Relaxed structures: ScRhGe

In ScRhGe, a fraction x of the Rh atoms was replaced by Ag. Every composition used one cell of 9 atoms with 3 of these sites, and the atoms and the lattice relaxed.

ScRhGe (P-62m), unstable to distortion according to a learned potential, relaxed in r2SCAN+SOC:
{"group": "P-62m", "cell": {"a": 6.662, "c": 3.842}, "sites": [["Ge", "1a", 0, 0, 0], ["Ge", "2d", "1/3", "2/3", 0.5], ["Rh", "3g", 0, 0.7561, 0.5], ["Sc", "3f", 0, 0.4195, 0]]}

Sc3AgRh2Ge3 (Amm2), unstable to distortion according to a learned potential, relaxed in PBEsol:
{"group": "Amm2", "cell": {"a": 3.897, "b": 11.453, "c": 6.718}, "sites": [["Ag", "2b", 0.5, 0, 0.7544], ["Ge", "2a", 0, 0, 0.0143], ["Ge", "4e", 0.5, 0.1708, 0.4954], ["Rh", "4e", 0.5, 0.1228, 0.1266], ["Sc", "2a", 0, 0, 0.4154], ["Sc", "4d", 0, 0.2133, 0.7859]]}

Sc3AgRh2Ge3 (Amm2), unstable to distortion according to a learned potential, relaxed in r2SCAN+SOC:
{"group": "Amm2", "cell": {"a": 3.929, "b": 11.533, "c": 6.77}, "sites": [["Ag", "2b", 0.5, 0, 0.7548], ["Ge", "2a", 0, 0, 0.0152], ["Ge", "4e", 0.5, 0.171, 0.4951], ["Rh", "4e", 0.5, 0.1228, 0.1268], ["Sc", "2a", 0, 0, 0.4152], ["Sc", "4d", 0, 0.2135, 0.7855]]}

Sc3AgRh2Ge3 (Amm2), unstable to distortion according to a learned potential, relaxed in HSE06:
{"group": "Amm2", "cell": {"a": 3.923, "b": 11.525, "c": 6.771}, "sites": [["Ag", "2b", 0.5, 0, 0.7555], ["Ge", "2a", 0, 0, 0.0165], ["Ge", "4e", 0.5, 0.1711, 0.4951], ["Rh", "4e", 0.5, 0.1226, 0.1268], ["Sc", "2a", 0, 0, 0.4156], ["Sc", "4d", 0, 0.2145, 0.7843]]}

Sc3Ag2RhGe3 (Amm2), relaxed in PBEsol:
{"group": "Amm2", "cell": {"a": 3.931, "b": 11.889, "c": 6.654}, "sites": [["Ag", "4e", 0.5, 0.1261, 0.1215], ["Ge", "2a", 0, 0, 0.9778], ["Ge", "4e", 0.5, 0.1613, 0.5068], ["Rh", "2b", 0.5, 0, 0.7493], ["Sc", "2a", 0, 0, 0.4289], ["Sc", "4d", 0, 0.2098, 0.7937]]}

Sc3Ag2RhGe3 (Amm2), relaxed in r2SCAN+SOC:
{"group": "Amm2", "cell": {"a": 3.962, "b": 12.008, "c": 6.708}, "sites": [["Ag", "4e", 0.5, 0.1265, 0.1214], ["Ge", "2a", 0, 0, 0.9761], ["Ge", "4e", 0.5, 0.1606, 0.507], ["Rh", "2b", 0.5, 0, 0.7497], ["Sc", "2a", 0, 0, 0.4294], ["Sc", "4d", 0, 0.2095, 0.794]]}

Sc3Ag2RhGe3 (Amm2), relaxed in HSE06:
{"group": "Amm2", "cell": {"a": 3.962, "b": 12.036, "c": 6.708}, "sites": [["Ag", "4e", 0.5, 0.1263, 0.1207], ["Ge", "2a", 0, 0, 0.9721], ["Ge", "4e", 0.5, 0.16, 0.5079], ["Rh", "2b", 0.5, 0, 0.7504], ["Sc", "2a", 0, 0, 0.4323], ["Sc", "4d", 0, 0.2106, 0.794]]}

ScAgGe (P-62m), relaxed in r2SCAN:
{"group": "P-62m", "cell": {"a": 6.882, "c": 4.033}, "sites": [["Ag", "3g", 0, 0.7462, 0.5], ["Ge", "1a", 0, 0, 0], ["Ge", "2d", "1/3", "2/3", 0.5], ["Sc", "3f", 0, 0.4166, 0]]}

ScAgGe (P-62m), relaxed in r2SCAN+SOC:
{"group": "P-62m", "cell": {"a": 6.88, "c": 4.032}, "sites": [["Ag", "3g", 0, 0.7462, 0.5], ["Ge", "1a", 0, 0, 0], ["Ge", "2d", "1/3", "2/3", 0.5], ["Sc", "3f", 0, 0.4167, 0]]}

ScAgGe (P-62m), relaxed in HSE06:
{"group": "P-62m", "cell": {"a": 6.891, "c": 4.042}, "sites": [["Ag", "3g", 0, 0.7468, 0.5], ["Ge", "1a", 0, 0, 0], ["Ge", "2d", "1/3", "2/3", 0.5], ["Sc", "3f", 0, 0.4174, 0]]}
